Relaxed structures: SnGe4Si

Films of SnGe4Si with (11-20) faces were cut to different thicknesses. Hydrogen caps every broken bond. Indices refer to the conventional cell of the ordered crystal (P3m1). The in-plane lattice was held at the bulk's, and all atoms relaxed.

The (11-20) surface of SnGe4Si (P3m1), 4.1 Å film, hydrogen-capped, relaxed in PBE:
24
Lattice="10.1637 0 0 0 7.1798 0 0 0 17.8538" pbc="T T F"
H 0.555 2.678 6.419
H 6.975 4.177 6.643
H 7.162 0.484 6.722
H 3.723 1.851 6.734
H 3.966 5.454 6.71
H 0.524 6.851 6.651
Sn 0.029 3.567 7.813
Ge 7.543 3.523 7.934
Ge 1.005 6.017 7.871
Ge 4.213 1.163 8.039
Ge 6.683 1.21 8.01
Si 3.408 6.061 7.966
Ge 4.213 4.753 9.815
Ge 6.683 4.8 9.844
Si 3.408 2.471 9.887
Ge 7.543 7.113 9.92
Ge 1.005 2.427 9.983
Sn 0.029 7.157 10.041
H 3.966 1.864 11.144
H 7.162 4.073 11.132
H 3.723 5.441 11.12
H 6.975 0.587 11.211
H 0.524 3.261 11.202
H 0.555 6.268 11.435

The (11-20) surface of SnGe4Si (P3m1), 6.2 Å film, hydrogen-capped, relaxed in PBE:
30
Lattice="10.1637 0 0 0 7.1798 0 0 0 19.9268" pbc="T T F"
H 0.471 2.638 6.392
H 0.633 6.844 6.561
H 7.151 0.525 6.709
H 6.907 4.229 6.711
H 3.687 1.819 6.754
H 4.07 5.417 6.802
Sn -0.001 3.579 7.776
Ge 1.046 5.998 7.798
Ge 6.674 1.221 8.018
Ge 7.509 3.555 7.98
Si 3.445 6.03 8.025
Ge 4.202 1.164 8.069
Ge 0.971 2.448 9.963
Si 3.39 2.434 9.963
Ge 4.19 4.769 9.963
Ge 6.695 4.797 9.963
Sn 0.057 7.153 9.963
Ge 7.547 7.152 9.963
Ge 4.202 1.164 11.858
Ge 6.674 1.221 11.909
Ge 7.509 3.555 11.947
Si 3.445 6.03 11.902
Ge 1.046 5.998 12.128
Sn -0.001 3.579 12.151
H 4.07 5.417 13.125
H 7.151 0.525 13.217
H 3.687 1.819 13.172
H 6.907 4.229 13.216
H 0.633 6.844 13.366
H 0.471 2.638 13.535

The (11-20) surface of SnGe4Si (P3m1), 8.3 Å film, hydrogen-capped, relaxed in PBE:
36
Lattice="10.1637 0 0 0 7.1798 0 0 0 21.9997" pbc="T T F"
H 0.423 2.644 6.327
H 0.683 6.845 6.518
H 7.164 0.52 6.736
H 6.888 4.237 6.733
H 3.658 1.823 6.805
H 4.105 5.406 6.85
Sn -0.001 3.581 7.73
Ge 1.057 5.992 7.764
Ge 6.67 1.228 8.032
Ge 7.507 3.562 7.994
Ge 4.207 1.158 8.102
Si 3.452 6.022 8.058
Ge 0.99 2.432 9.903
Sn 0.038 7.158 9.913
Si 3.407 2.415 10.009
Ge 4.182 4.774 10.017
Ge 6.696 4.792 9.996
Ge 7.528 7.165 9.99
Ge 4.182 1.184 11.982
Ge 6.696 1.203 12.004
Ge 7.528 3.575 12.01
Si 3.407 6.005 11.991
Sn 0.038 3.568 12.086
Ge 0.99 6.022 12.097
Si 3.452 2.432 13.942
Ge 4.207 4.747 13.898
Ge 6.67 4.818 13.968
Ge 7.507 7.152 14.005
Ge 1.057 2.402 14.236
Sn -0.001 7.171 14.269
H 4.105 1.816 15.15
H 3.658 5.413 15.195
H 6.888 0.647 15.267
H 7.164 4.109 15.264
H 0.683 3.255 15.482
H 0.423 6.234 15.673
